Computed properties of Fe3Co2Ir2Cu (P4mm)

This crystal was built from Fe3Rh4Cu (P4/mmm) by replacing Rh by Ir, then making a 1 + 1 superlattice of Ir and Co (001) planes.

Method
We optimised the atoms and lattice with plane-wave PBEsol in VASP, keeping the symmetry. We then ran r2SCAN+SOC (VASP) and r2SCAN (GPAW) on the result. For comparison we relaxed it with the machine-learned potential MACE-MPA-0.

Computing times, on virtual CPUs of a shared Intel Xeon server
Method | k-points | One run
PBEsol (VASP) | 9×9×5 | not given
r2SCAN (GPAW) | 9×9×5 | 4 min on 8 CPUs
r2SCAN+SOC (VASP) | 9×9×5 | not given
MS-B86bl (VASP) | 9×9×5 | not given
MACE-MPA-0 | n/a | under 1 s on 1 CPU
PBEsol+DMFT (w2dynamics) | 12×12×8 | not given
One run is the wall time to compute the 8-atom cell from scratch, at fixed geometry with those k-points, plus any analysis of its bands, orbitals and charges, which differs between methods. DMFT's k-points and times are for primitive cells, which can have fewer atoms, and one run covers its bands and all the iterations of its loop.

The cell's proportions changed by 32% as it relaxed. The density of states is a broadened average over interpolated bands, and can be 20% or more from the value at the Fermi level itself. The spins were started parallel, and another order may lie lower.

Structure
The crystal is tetragonal (P4mm). Its primitive cell in fractional coordinates:
a, b, c = 4.056, 4.056, 5.808 Å; α, β, γ = 90°, 90°, 90°
Fe 0 0 0.0197
Fe 0 0 0.4825
Fe 0.5 0.5 0.0207
Cu 0.5 0.5 0.4794
Co 0 0.5 0.245
Co 0.5 0 0.245
Ir 0 0.5 0.7539
Ir 0.5 0 0.7539

Stability
At 0 K, MACE-MPA-0 finds no imaginary vibration in a supercell of 64 atoms. In PBEsol it is unstable against its elements.

Properties
Property | Method and value
Formation energy (eV/atom) | PBEsol gives 0.055, MACE-MPA-0 gives 0.044
Spin moment per atom (μB) | PBEsol gives 1.59, r2SCAN+SOC gives 1.73, r2SCAN gives 1.74
Volume per atom (Å³) | PBEsol gives 11.94, MACE-MPA-0 gives 12.58
Bulk modulus (GPa) | MACE-MPA-0 gives 201
Density of states within 0.4 eV of E_F (states/eV per atom) | PBEsol gives 0.94, r2SCAN+SOC gives 0.56, r2SCAN gives 0.55

It has no band gap in PBEsol, and the states at the Fermi level are mainly Fe d, Ir d and Co d. Dynamical mean-field theory (PBEsol+DMFT in w2dynamics; U = 7.3 eV and J = 0.88 eV on Co d; U = 6.6 eV and J = 0.82 eV on Fe d) describes the paramagnet at 600 K. Such results depend on U and J. The paramagnet is a bad metal, in which d electrons of Fe scatter too strongly to form quasiparticles, so it has no mass enhancement. It has unscreened d moments of up to 2.4 μB.